Relaxed structures: Hf2PdSb3

In Hf2PdSb3, one Pd atom in 4 was replaced by Zn, Pt or Au. All runs used one cell of 24 atoms, in which the atoms and the lattice relaxed.

Zn substituting for Pd in Hf2PdSb3 (P-4m2), 1 in 4, relaxed in r2SCAN:
{"group": "I-4m2", "cell": {"a": 7.872, "c": 17.141}, "sites": [["Hf", "8i", 0, 0.2477, 0.1328], ["Hf", "8i", 0, 0.2502, 0.6309], ["Pd", "2b", 0, 0, 0.5], ["Pd", "4f", 0, 0.5, 0.5015], ["Sb", "8g", 0.2493, 0.2493, 0.5], ["Sb", "8i", 0, 0.2507, 0.3119], ["Sb", "8i", 0, 0.2517, 0.8109], ["Zn", "2a", 0, 0, 0]]}

Zn substituting for Pd in Hf2PdSb3 (P-4m2), 1 in 4, relaxed in PBEsol:
{"group": "I-4m2", "cell": {"a": 7.797, "c": 16.97}, "sites": [["Hf", "8i", 0, 0.2488, 0.132], ["Hf", "8i", 0, 0.2506, 0.6303], ["Pd", "2b", 0, 0, 0.5], ["Pd", "4f", 0, 0.5, 0.5014], ["Sb", "8g", 0.2494, 0.2494, 0.5], ["Sb", "8i", 0, 0.2502, 0.311], ["Sb", "8i", 0, 0.2508, 0.81], ["Zn", "2a", 0, 0, 0]]}

Pt substituting for Pd in Hf2PdSb3 (P-4m2), 1 in 4, relaxed in r2SCAN:
{"group": "I-4m2", "cell": {"a": 7.879, "c": 17.102}, "sites": [["Hf", "8i", 0, 0.2462, 0.1303], ["Hf", "8i", 0, 0.2493, 0.6307], ["Pd", "2b", 0, 0, 0.5], ["Pd", "4f", 0, 0.5, 0.0011], ["Pt", "2a", 0, 0, 0], ["Sb", "8g", 0.2499, 0.2499, 0.5], ["Sb", "8i", 0, 0.2515, 0.8103], ["Sb", "8i", 0, 0.2516, 0.3113]]}

Pt substituting for Pd in Hf2PdSb3 (P-4m2), 1 in 4, relaxed in PBEsol:
{"group": "I-4m2", "cell": {"a": 7.811, "c": 16.917}, "sites": [["Hf", "8i", 0, 0.2462, 0.1294], ["Hf", "8i", 0, 0.2491, 0.6301], ["Pd", "2b", 0, 0, 0.5], ["Pd", "4f", 0, 0.5, 0.001], ["Pt", "2a", 0, 0, 0], ["Sb", "8g", 0.2491, 0.2491, 0.5], ["Sb", "8i", 0, 0.2515, 0.8096], ["Sb", "8i", 0, 0.2517, 0.3103]]}

Au substituting for Pd in Hf2PdSb3 (P-4m2), 1 in 4, relaxed in r2SCAN:
{"group": "I-4m2", "cell": {"a": 7.91, "c": 17.096}, "sites": [["Au", "2a", 0, 0, 0], ["Hf", "8i", 0, 0.2503, 0.6329], ["Hf", "8i", 0, 0.2525, 0.1308], ["Pd", "2b", 0, 0, 0.5], ["Pd", "4f", 0, 0.5, 0.5011], ["Sb", "8g", 0.2426, 0.2426, 0.5], ["Sb", "8i", 0, 0.2489, 0.8124], ["Sb", "8i", 0, 0.2505, 0.3101]]}

Au substituting for Pd in Hf2PdSb3 (P-4m2), 1 in 4, relaxed in PBEsol:
{"group": "I-4m2", "cell": {"a": 7.837, "c": 16.92}, "sites": [["Au", "2a", 0, 0, 0], ["Hf", "8i", 0, 0.2503, 0.6321], ["Hf", "8i", 0, 0.2526, 0.1302], ["Pd", "2b", 0, 0, 0.5], ["Pd", "4f", 0, 0.5, 0.5014], ["Sb", "8g", 0.2432, 0.2432, 0.5], ["Sb", "8i", 0, 0.2489, 0.8116], ["Sb", "8i", 0, 0.2503, 0.3095]]}
